Crystal record: Mo8Sn (I4/mmm)

This crystal was modelled from Fe8Sn (I4/mmm) by replacing Fe by Mo.

The geometry is from PBEsol (VASP, 500 eV cutoff) under symmetry constraints. Single-point runs followed with r2SCAN (VASP). Values from the machine-learned potential PET-OMat-S follow a separate relaxation.

Computing times, on virtual CPUs of a shared Intel Xeon server
Method | k-points | One run
PBEsol (VASP) | 9×9×9 | 98 s on 8 CPUs
r2SCAN (VASP) | 9×9×9 | 3.2 min on 12 CPUs
PET-OMat-S | n/a | under 1 s on 1 CPU
One run is the wall time to compute the 9-atom cell from scratch, at fixed geometry with those k-points, plus any analysis of its bands, orbitals and charges, which differs between methods.

A machine-learned potential finds that this structure, once disturbed, distorts and gains at least 236 meV per atom. The density of states is a broadened average over interpolated bands, and can be 20% or more from the value at the Fermi level itself.

The crystal is tetragonal (I4/mmm). Its primitive cell in extended XYZ format, in Å:
9
Lattice="-4.0323 4.0323 2.2157 4.0323 -4.0323 2.2157 4.0323 4.0323 -2.2157" pbc="T T T"
Mo 2.702 2.702 0
Mo 1.331 1.331 2.216
Mo 1.331 -1.331 2.216
Mo -1.331 1.331 2.216
Mo 2.725 0 0
Mo 5.34 0 0
Mo 0 2.725 0
Mo 0 5.34 0
Sn 0 0 0

At 0 K, PET-OMat-S finds it unstable against strain. In PBEsol it is unstable against its elements.

Property | PBEsol | PET-OMat-S | r2SCAN
Formation energy (eV/atom) | 0.303 | 0.306 | n/a
Volume per atom (Å³) | 16.01 | 16.46 | n/a
Density of states at E_F (states/eV per atom) | 0.89 | n/a | 0.78

It has no band gap in PBEsol, and the states at the Fermi level are mainly Mo d.